Relaxed structures: VMnIrNi

In VMnIrNi, one V atom in 8 was replaced by Ti or Fe. All runs used one cell of 32 atoms, in which the atoms and the lattice relaxed.

Ti substituting for V in VMnIrNi (Pmmm), 1 in 8, spin-polarized, relaxed in PBEsol (doubtful):
{"group": "Fmmm", "cell": {"a": 7.346, "b": 14.357, "c": 14.666}, "sites": [["Ir", "16k", 0.25, 0.1248, 0.25], ["Ir", "16o", 0.2469, 0.1263, 0.5], ["Mn", "16m", 0, 0.1253, 0.3743], ["Mn", "16m", 0, 0.1275, 0.1267], ["Ni", "16j", 0.25, 0.25, 0.1255], ["Ni", "16n", 0.2474, 0, 0.3744], ["Ti", "4a", 0, 0, 0], ["V", "4b", 0, 0, 0.5], ["V", "8c", 0, 0.25, 0.25], ["V", "8h", 0, 0.249, 0], ["V", "8i", 0, 0, 0.2487]]}

Ti substituting for V in VMnIrNi (Pmmm), 1 in 8, spin-polarized, relaxed in r2SCAN (doubtful):
{"group": "Fmmm", "cell": {"a": 7.27, "b": 14.791, "c": 15.318}, "sites": [["Ir", "16k", 0.25, 0.125, 0.25], ["Ir", "16o", 0.2484, 0.126, 0], ["Mn", "16m", 0, 0.1244, 0.3751], ["Mn", "16m", 0, 0.1283, 0.1272], ["Ni", "16j", 0.25, 0.25, 0.1253], ["Ni", "16n", 0.2484, 0, 0.1255], ["Ti", "4a", 0, 0, 0], ["V", "4b", 0, 0, 0.5], ["V", "8c", 0, 0.25, 0.25], ["V", "8h", 0, 0.2486, 0.5], ["V", "8i", 0, 0, 0.2496]]}

Fe substituting for V in VMnIrNi (Pmmm), 1 in 8, spin-polarized, relaxed in PBEsol (doubtful):
{"group": "Fmmm", "cell": {"a": 7.324, "b": 14.319, "c": 14.615}, "sites": [["Fe", "4a", 0, 0, 0], ["Ir", "16k", 0.25, 0.1251, 0.25], ["Ir", "16o", 0.2492, 0.1245, 0], ["Mn", "16m", 0, 0.1248, 0.1246], ["Mn", "16m", 0, 0.1248, 0.3753], ["Ni", "16j", 0.25, 0.25, 0.1249], ["Ni", "16n", 0.2498, 0, 0.125], ["V", "4b", 0, 0, 0.5], ["V", "8c", 0, 0.25, 0.25], ["V", "8h", 0, 0.2477, 0.5], ["V", "8i", 0, 0, 0.2514]]}

Fe substituting for V in VMnIrNi (Pmmm), 1 in 8, spin-polarized, relaxed in r2SCAN (doubtful):
{"group": "Fmmm", "cell": {"a": 7.243, "b": 14.791, "c": 15.297}, "sites": [["Fe", "4a", 0, 0, 0], ["Ir", "16k", 0.25, 0.125, 0.25], ["Ir", "16o", 0.2458, 0.1257, 0], ["Mn", "16m", 0, 0.1229, 0.3757], ["Mn", "16m", 0, 0.1272, 0.1266], ["Ni", "16j", 0.25, 0.25, 0.1253], ["Ni", "16n", 0.2451, 0, 0.1247], ["V", "4b", 0, 0, 0.5], ["V", "8c", 0, 0.25, 0.25], ["V", "8h", 0, 0.2452, 0.5], ["V", "8i", 0, 0, 0.252]]}
